Relaxed structures: Hg3Zn2Te5

Films of Hg3Zn2Te5 were cut with (010) or (100) faces. Each has the bulk's composition, and bare surfaces. Indices refer to the conventional cell of the ordered crystal (Imm2). On the cubic axes of the simpler crystal in which Zn and Hg aren't told apart, (010) is of the type {110} and (100) is of the type {110}. The in-plane lattice was held at the bulk's, and all atoms relaxed.

Hg3Zn2Te5 (Imm2), relaxed in r2SCAN+D3(BJ):
{"group": "Imm2", "cell": {"a": 4.474, "b": 22.39, "c": 6.371}, "sites": [["Hg", "2a", 0, 0, 0.0018], ["Hg", "4d", 0, 0.1998, 0.0024], ["Te", "2b", 0, 0.5, 0.2315], ["Te", "4d", 0, 0.0998, 0.2728], ["Te", "4d", 0, 0.3064, 0.235], ["Zn", "4d", 0, 0.4027, 0.9982]]}

The (010) surface of Hg3Zn2Te5 (Imm2), 11.2 Å film, relaxed in HSE06:
10
Lattice="6.4057 0 0 0 4.5161 0 0 0 21.9066" pbc="T T F"
Te 4.944 0 6.363
Hg 3.529 2.258 7.054
Zn 6.254 0 8.657
Te 1.333 2.258 8.726
Te 4.823 0 10.953
Hg 3.094 2.258 10.953
Zn 6.254 0 13.25
Te 1.333 2.258 13.18
Hg 3.529 2.258 14.852
Te 4.944 0 15.543

The (010) surface of Hg3Zn2Te5 (Imm2), 11.2 Å film, relaxed in PBEsol:
10
Lattice="6.3468 0 0 0 4.4675 0 0 0 21.9066" pbc="T T F"
Te 4.917 0 6.412
Hg 3.503 2.234 7.132
Zn 6.189 0 8.689
Te 1.298 2.234 8.758
Te 4.787 0 10.953
Hg 3.066 2.234 10.953
Te 1.298 2.234 13.149
Zn 6.189 0 13.217
Hg 3.503 2.234 14.775
Te 4.917 0 15.495

The (010) surface of Hg3Zn2Te5 (Imm2), 11.2 Å film, relaxed in r2SCAN:
10
Lattice="6.4092 0 0 0 4.503 0 0 0 21.9066" pbc="T T F"
Te 4.962 0 6.381
Hg 3.538 2.251 7.098
Zn 6.252 0 8.668
Te 1.313 2.251 8.734
Te 4.836 0 10.953
Hg 3.092 2.251 10.953
Zn 6.252 0 13.239
Te 1.313 2.251 13.173
Hg 3.538 2.251 14.809
Te 4.962 0 15.526

The (010) surface of Hg3Zn2Te5 (Imm2), 11.2 Å film, relaxed in r2SCAN+D3(BJ):
10
Lattice="6.3704 0 0 0 4.4735 0 0 0 21.9066" pbc="T T F"
Te 4.943 0 6.382
Hg 3.512 2.237 7.111
Zn 6.209 0 8.674
Te 1.303 2.237 8.747
Te 4.809 0 10.953
Hg 3.073 2.237 10.953
Zn 6.209 0 13.232
Te 1.303 2.237 13.16
Hg 3.512 2.237 14.796
Te 4.943 0 15.524

The (100) surface of Hg3Zn2Te5 (Imm2), 8.9 Å film, relaxed in r2SCAN+D3(BJ):
40
Lattice="22.39 0 0 0 6.3704 0 0 0 19.7014" pbc="T T F"
Te 4.247 4.623 6.185
Te 18.143 4.623 6.185
Te 8.906 4.911 6.241
Te 13.484 4.911 6.241
Te 0 4.606 6.347
Hg 6.65 3.506 7.046
Hg 11.195 3.539 7.018
Hg 15.74 3.506 7.046
Zn 2.164 3.473 7.211
Zn 20.226 3.473 7.211
Hg 4.49 6.227 8.449
Hg 17.9 6.227 8.449
Zn 8.986 6.244 8.479
Zn 13.404 6.244 8.479
Hg 0 6.236 8.618
Te 11.195 1.345 8.707
Te 6.831 1.388 8.819
Te 15.559 1.388 8.819
Te 2.253 1.58 8.959
Te 20.137 1.58 8.959
Te 8.942 4.765 10.742
Te 13.448 4.765 10.742
Te 4.364 4.573 10.883
Te 18.026 4.573 10.883
Te 0 4.53 10.995
Hg 11.195 3.051 11.084
Zn 2.209 3.059 11.222
Zn 20.181 3.059 11.222
Hg 6.705 3.042 11.252
Hg 15.685 3.042 11.252
Zn 9.031 0.288 12.491
Zn 13.359 0.288 12.491
Hg 4.545 0.32 12.655
Hg 17.845 0.32 12.655
Hg 0 0.354 12.683
Te 11.195 1.421 13.355
Te 6.948 1.438 13.516
Te 15.442 1.438 13.516
Te 2.289 1.726 13.46
Te 20.101 1.726 13.46
